Relaxed structures: PtS

In strained PtS, one S atom in 16 was replaced by P, Cl or As. All runs used one cell of 32 atoms, in which the atoms and the lattice normal to the strained plane relaxed.

PtS (P42/mmc), under -0.75% of biaxial strain in the (001) plane, relaxed in PBEsol:
{"group": "P4_2/mmc", "cell": {"a": 3.449, "c": 6.106}, "sites": [["Pt", "2d", 0, 0.5, 0.5], ["S", "2e", 0, 0, 0.25]]}

P substituting for S in PtS (P42/mmc), under -0.75% of biaxial strain in the (001) plane, 1 in 16, relaxed in PBEsol:
{"group": "I-42m", "cell": {"a": 9.756, "c": 12.265}, "sites": [["P", "2b", 0, 0, 0.5], ["Pt", "8i", 0.124, 0.124, 0.3761], ["Pt", "8i", 0.1249, 0.1249, 0.8749], ["Pt", "16j", 0.1222, 0.3723, 0.6244], ["S", "2a", 0, 0, 0], ["S", "4c", 0, 0.5, 0], ["S", "4d", 0, 0.5, 0.25], ["S", "4e", 0, 0, 0.2504], ["S", "8i", 0.2477, 0.2477, 0.7483], ["S", "8i", 0.2489, 0.2489, 0.4994]]}

Cl substituting for S in PtS (P42/mmc), under -0.75% of biaxial strain in the (001) plane, 1 in 16, relaxed in PBEsol:
{"group": "I-42m", "cell": {"a": 9.756, "c": 12.294}, "sites": [["Cl", "2b", 0, 0, 0.5], ["Pt", "8i", 0.1249, 0.1249, 0.8755], ["Pt", "8i", 0.1277, 0.1277, 0.3691], ["Pt", "16j", 0.1241, 0.3743, 0.6247], ["S", "2a", 0, 0, 0], ["S", "4c", 0, 0.5, 0], ["S", "4d", 0, 0.5, 0.25], ["S", "4e", 0, 0, 0.2476], ["S", "8i", 0.2483, 0.2483, 0.7488], ["S", "8i", 0.2492, 0.2492, 0.4993]]}

As substituting for S in PtS (P42/mmc), under -0.75% of biaxial strain in the (001) plane, 1 in 16, relaxed in PBEsol:
{"group": "I-42m", "cell": {"a": 9.756, "c": 12.322}, "sites": [["As", "2b", 0, 0, 0.5], ["Pt", "8i", 0.1241, 0.1241, 0.8751], ["Pt", "8i", 0.1276, 0.1276, 0.371], ["Pt", "16j", 0.1207, 0.371, 0.6236], ["S", "2a", 0, 0, 0], ["S", "4c", 0, 0.5, 0], ["S", "4d", 0, 0.5, 0.25], ["S", "4e", 0, 0, 0.2496], ["S", "8i", 0.2448, 0.2448, 0.7463], ["S", "8i", 0.249, 0.249, 0.4983]]}
